Computed properties of C2SiGe3 (Imm2)

This crystal was built from Sn2SiGe3 (Imm2; itself made from Ge by substitution) by replacing Sn by C.

How was it computed?
The geometry is from r2SCAN (our DFT code, 500 eV cutoff) under symmetry constraints. Values from the hybrid HSE06 (our DFT code) follow a separate relaxation.

Computing times, on virtual CPUs of a shared AMD EPYC server
Method | k-points | One run
r2SCAN (our DFT code) | 11×11×11 | 1.7 min on 1 CPU
r2SCAN (VASP) | 11×11×11 | not given
HSE06 (our DFT code) | 9×9×9 | 63 s on 6 CPUs
One run is the wall time to compute the 6-atom cell from scratch, at fixed geometry with those k-points, plus any analysis of its bands, orbitals and charges, which differs between methods.

A machine-learned potential finds that this structure, once disturbed, distorts and gains at least 308 meV per atom. The formation energy's elemental references include diamond-cubic C. HSE06 tends to make a metal's bands too wide and its moments too large, so a GGA is often nearer to measurement. The density of states is a broadened average over interpolated bands, and can be 20% or more from the value at the Fermi level itself.

Where are the atoms?
The crystal is orthorhombic (Imm2). Its primitive cell in POSCAR format:
C2SiGe3
1.0
0 -3.2155 0
-3.7506 0 0
1.8753 -1.6078 -7.6472
Si Ge C
1 3 2
Direct
0.7811 0.7189 0.4377
0.9706 0.0294 0.0587
0.688 0.312 0.624
0.0676 0.4324 0.8648
0.3978 0.1022 0.2045
0.3449 0.6551 0.3102

What is known of its stability?
In r2SCAN it is unstable against its elements.

What does the calculation predict?
Method | Formation energy (eV/atom) | Volume per atom (Å³) | Density of states at E_F (states/eV per atom)
r2SCAN | 0.810 | 15.37 | 0.15
HSE06 | 0.889 | 15.27 | 0.11

It has no band gap in r2SCAN, and the states at the Fermi level are mainly C p and Ge p. It has none in HSE06 either. The machine-learned potential SevenNet-l3i5 has no result, as its cell changes shape by over a third as it relaxes.